Crystal record: RbNaO (R-3m)

This crystal was modelled from RbKO (R-3m) by replacing K by Na.

Structure relaxed by r2SCAN in the program VASP. Relaxed separately: the hybrid HSE06 (VASP).

Computing times, on virtual CPUs of a shared Intel Xeon server
Method | k-points | One run
r2SCAN (VASP) | 6×6×6 | 1.8 min on 1 CPU
TPSS (VASP) | 6×6×6 | 1.9 min on 2 CPUs
DD-r2SCANH (VASP) | 4×4×4 | 4.9 min on 4 CPUs
HSE06 (VASP) | 4×4×4 | 4.6 min on 16 CPUs
One run is the wall time to compute the 6-atom cell from scratch, at fixed geometry with those k-points, plus any analysis of its bands, orbitals and charges, which differs between methods. One run of DD-r2SCANH (VASP) leaves out the run for its permittivity. Semilocal runs correct the energies, forces and stresses of HSE06 (VASP) for a coarse k-mesh, and a single run's time leaves them out.

The cell's proportions changed by 46% as it relaxed. For the thermal conductivity, force constants were fitted to randomly displaced supercells, with k-meshes of their own, for the phonons' Boltzmann equation with three-phonon, four-phonon and isotope scattering. The crystal is perfect, ordered and at its 0 K volume, and conduction and scattering by electrons are left out. With r2SCAN or PBEsol, half of about 90 measured crystals came within a fifth and nine in ten within a factor of 2, not counting the softest and most anharmonic, for which no value is given. Heat that tunnels between modes is added, by Wigner's formula. Where no program gave Born charges under r2SCAN, PBEsol's were used, which in eleven tests changed a value by up to 4%. Where vibrations are sensitive to thermal motion, as here, PBEsol has typically come out a sixth too low. A random alloy can conduct several times less than an ordered one, and tens of times less if its masses differ widely. The HSE06 k-mesh is coarse, which can put its gap about 0.05 eV off.

Property | Method and value
Band gap (eV) | r2SCAN gives 1.25, HSE06 gives 1.49
Formation energy (eV/atom) | r2SCAN gives −1.207, HSE06 gives −1.027
Volume per atom (Å³) | r2SCAN gives 21.32, HSE06 gives 23.20
Mean lattice thermal conductivity at 300 K (W/(m K)) | r2SCAN gives 1.75

In r2SCAN the gap is indirect; the valence edge is mainly O p. The hybrid DD-r2SCANH in the program VASP disagrees on the band gap, giving 2.83 eV. Local-orbital AM05 in the program SIESTA disagrees on the band gap, giving 0.50 eV. rMS-RPBEl in the program VASP has no result, as its relaxation didn't settle in 14 steps.

A sample of this composition has been made, with a cell that fits P4/nmm (Sabrowsky and Schröer, 1982).

At 0 K, PBEsol in the program Quantum ESPRESSO finds no imaginary vibration at the zone centre, though the machine-learned potential PET-OMat-S finds a vibration that is very soft or unstable.

data_RbNaO
_symmetry_space_group_name_H-M 'R-3m'
_symmetry_Int_Tables_number 166
_cell_length_a 4.024
_cell_length_b 4.024
_cell_length_c 27.37
_cell_angle_alpha 90
_cell_angle_beta 90
_cell_angle_gamma 120
loop_
_atom_site_label
_atom_site_fract_x
_atom_site_fract_y
_atom_site_fract_z
O1 0 0 0.2761
Na1 0 0 0.3612
Rb1 0 0 0.1068